Relaxed structures: Y3WO7

In Y3WO7, one O atom in 28 (site 2 of 5) was replaced by N, S or Se. All runs used one cell of 44 atoms, in which the atoms and the lattice relaxed.

N substituting for O (site 2 of 5) in Y3WO7 (C2221), 1 in 28, relaxed in r2SCAN:
44
Lattice="7.4924 0 -0.0026 -3.7436 -5.2098 -7.4349 -3.7436 5.2098 -7.4349" pbc="T T T"
W -3.764 -0.004 -14.863
O -3.763 -0.607 -13.039
O -2.389 1.35 -11.472
O -5.284 1.298 -11.333
Y 0.269 0.002 -11.17
W -3.719 0.04 -11.098
O -5.27 -1.28 -11.01
O -2.399 -1.36 -10.911
Y -2.003 2.389 -9.363
O -3.743 -3.863 -9.294
Y 1.766 -2.751 -9.348
O 0.003 -1.45 -9.295
N -3.743 0.504 -9.294
O 0.003 1.335 -9.295
O -3.743 3.747 -9.294
Y -1.76 -2.751 -9.243
Y 2.009 2.389 -9.227
O 2.406 -1.36 -7.679
O -1.314 3.867 -7.747
O -2.216 -1.28 -7.577
O 1.526 3.926 -7.607
W -3.766 0.04 -7.489
Y -0.263 0.002 -7.42
O 1.514 -3.937 -7.278
O -2.202 1.298 -7.254
O -1.3 -3.844 -7.16
O 2.396 1.35 -7.118
O 3.753 -3.759 -5.605
Y 2.011 -2.408 -5.645
O 0.002 -1.343 -5.563
O 3.769 -0.607 -5.551
O -0.003 1.451 -5.551
Y -1.742 2.8 -5.63
O 3.748 3.867 -5.593
Y -2 -2.41 -5.523
Y 1.739 2.801 -5.511
O 5.05 1.366 -3.995
O 2.236 1.273 -3.877
Y 0.282 -0.006 -3.708
W 3.77 -0.004 -3.727
O 2.225 -1.284 -3.549
O 5.064 -1.343 -3.409
O 3.747 0.565 -1.86
Y 7.211 -0.006 -0.013

N substituting for O (site 2 of 5) in Y3WO7 (C2221), 1 in 28, relaxed in PBEsol:
44
Lattice="7.456 0 -0.0027 -3.7253 -5.1801 -7.4051 -3.7253 5.1801 -7.4051" pbc="T T T"
O -3.746 -0.62 -12.982
O -2.386 1.353 -11.444
O -5.269 1.292 -11.287
W -3.702 0.041 -11.059
Y 0.28 0.002 -11.124
O -5.253 -1.273 -10.966
O -2.394 -1.358 -10.851
O -3.725 -3.843 -9.257
Y 1.753 -2.745 -9.319
O 0.003 -1.439 -9.258
N -3.725 0.527 -9.257
O 0.003 1.326 -9.258
Y -2.001 2.365 -9.334
O -3.725 3.73 -9.257
Y -1.747 -2.745 -9.197
Y 2.008 2.365 -9.182
O 2.401 -1.358 -7.665
O -1.305 3.832 -7.727
O 1.529 3.9 -7.571
O -2.196 -1.273 -7.547
W -3.747 0.041 -7.454
Y -0.274 0.002 -7.392
W -0.018 5.175 -7.4
O 1.521 -3.911 -7.255
O -2.18 1.292 -7.227
O -1.291 -3.814 -7.119
O 2.393 1.353 -7.073
O 3.735 -3.741 -5.581
Y 2.006 -2.387 -5.633
Y -1.73 2.79 -5.614
O 3.73 3.846 -5.567
Y -1.994 -2.39 -5.494
O 0.002 -1.334 -5.544
O 3.753 -0.62 -5.534
O -0.003 1.439 -5.53
Y 1.726 2.793 -5.478
O 5.023 1.367 -3.992
O 2.211 1.269 -3.856
Y 0.29 -0.006 -3.694
W 3.75 -0.006 -3.711
O 2.203 -1.28 -3.54
O 5.037 -1.348 -3.384
O 3.729 0.579 -1.853
Y 7.167 -0.006 -0.012

S substituting for O (site 2 of 5) in Y3WO7 (C2221), 1 in 28, relaxed in r2SCAN:
44
Lattice="7.3621 0 0.0005 -3.6812 -5.2843 -7.4813 -3.6812 5.2843 -7.4813" pbc="T T T"
O -3.685 -1.052 -13.229
W -3.676 0.028 -11.637
O -5.156 1.26 -11.522
O -2.233 1.274 -11.531
Y 0.057 -0.008 -11.249
O -5.135 -1.273 -11.15
O -2.263 -1.28 -11.143
O -3.681 -3.861 -9.352
Y -1.756 -2.732 -9.351
Y 1.755 -2.732 -9.352
O 0 -1.41 -9.351
S -3.681 0.628 -9.352
O 0 1.399 -9.351
Y -1.886 2.614 -9.359
O -3.681 3.891 -9.352
Y 1.886 2.614 -9.344
O -1.448 4.051 -7.708
O 1.455 4.06 -7.699
O -2.227 -1.273 -7.553
O 2.263 -1.28 -7.56
Y -0.058 -0.008 -7.454
W -0.003 -5.201 -7.386
O -1.491 -3.962 -7.352
O 1.487 -3.957 -7.352
O -2.206 1.26 -7.181
O 2.232 1.274 -7.172
W 3.675 0.028 -7.066
O 3.679 -3.9 -5.627
Y -1.92 -2.547 -5.631
Y 1.922 -2.539 -5.636
O -0.002 -1.387 -5.587
O 0.002 1.384 -5.594
Y -1.761 2.737 -5.591
Y 1.759 2.745 -5.585
O 3.682 3.897 -5.634
O 3.684 -1.052 -5.473
O 2.194 1.328 -3.869
O 5.172 1.323 -3.87
W 3.683 0.083 -3.835
Y 0.008 0.004 -3.718
O 2.225 -1.225 -3.522
O 5.128 -1.234 -3.513
O 3.681 0.738 -1.87
Y -0.008 0.004 -0.023

Se substituting for O (site 2 of 5) in Y3WO7 (C2221), 1 in 28, relaxed in r2SCAN:
44
Lattice="7.34 0 0.0013 -3.6704 -5.2959 -7.554 -3.6704 5.2959 -7.554" pbc="T T T"
O -3.673 -1.082 -13.398
W -3.67 0.016 -11.834
O -5.123 1.246 -11.678
O -2.235 1.252 -11.683
Y 0.031 -0.01 -11.369
O -5.121 -1.282 -11.3
O -2.245 -1.29 -11.298
O -3.67 -3.855 -9.442
Y -1.756 -2.72 -9.444
Y 1.756 -2.72 -9.44
O 0 -1.396 -9.442
Se -3.67 0.585 -9.442
O 0 1.418 -9.442
Y -1.862 2.668 -9.446
Y 1.861 2.668 -9.437
O -3.67 3.924 -9.442
O -1.454 4.073 -7.785
O 1.456 4.076 -7.779
O -2.22 -1.282 -7.585
O 2.244 -1.29 -7.585
W -0.004 -5.209 -7.47
Y -0.032 -0.01 -7.514
O -1.492 -3.962 -7.443
O 1.485 -3.961 -7.438
O -2.218 1.246 -7.206
O 2.234 1.252 -7.2
W 3.669 0.016 -7.049
O 3.669 -3.917 -5.686
Y -1.904 -2.567 -5.7
Y 1.906 -2.561 -5.701
O 3.671 3.91 -5.699
O -0.001 -1.386 -5.631
O 0.001 1.379 -5.643
Y -1.766 2.729 -5.631
Y 1.763 2.735 -5.629
O 3.672 -1.082 -5.485
W 3.673 0.086 -3.86
O 2.185 1.335 -3.891
O 5.161 1.334 -3.887
Y 0.005 0.014 -3.752
O 2.214 -1.22 -3.55
O 5.123 -1.223 -3.544
O 3.67 0.754 -1.888
Y -0.005 0.014 -0.025

Se substituting for O (site 2 of 5) in Y3WO7 (C2221), 1 in 28, relaxed in PBEsol:
44
Lattice="7.2727 0 0.0004 -3.6357 -5.2606 -7.5345 -3.6357 5.2606 -7.5345" pbc="T T T"
O -3.638 -1.092 -13.374
W -3.633 0.012 -11.81
O -5.075 1.261 -11.613
O -2.202 1.267 -11.614
O -5.078 -1.268 -11.283
O -2.2 -1.268 -11.282
Y 0.015 -0.009 -11.343
O -3.636 -3.833 -9.418
Y -1.736 -2.702 -9.417
Y 1.738 -2.702 -9.419
O 0.001 -1.379 -9.418
Se -3.636 0.541 -9.418
O 0.001 1.397 -9.418
Y -1.852 2.624 -9.421
Y 1.853 2.624 -9.414
O -3.636 3.893 -9.418
O -1.444 4.054 -7.779
O 1.45 4.056 -7.773
O -2.193 -1.268 -7.554
O 2.201 -1.268 -7.553
W 0 -5.177 -7.455
Y -0.014 -0.009 -7.493
O -1.486 -3.92 -7.433
O 1.486 -3.918 -7.434
O -2.196 1.261 -7.223
O 2.204 1.267 -7.221
W 3.635 0.012 -7.025
O 3.636 -3.906 -5.67
Y -1.877 -2.563 -5.683
Y 1.879 -2.56 -5.685
O 3.638 3.886 -5.694
O 0 -1.375 -5.607
O 0.001 1.355 -5.632
Y -1.758 2.698 -5.618
Y 1.758 2.7 -5.617
O 3.64 -1.092 -5.462
O 2.151 1.343 -3.867
O 5.123 1.34 -3.869
W 3.637 0.084 -3.846
Y 0.002 0.01 -3.736
O 2.187 -1.204 -3.529
O 5.081 -1.207 -3.523
O 3.636 0.765 -1.883
Y -0.002 0.01 -0.031
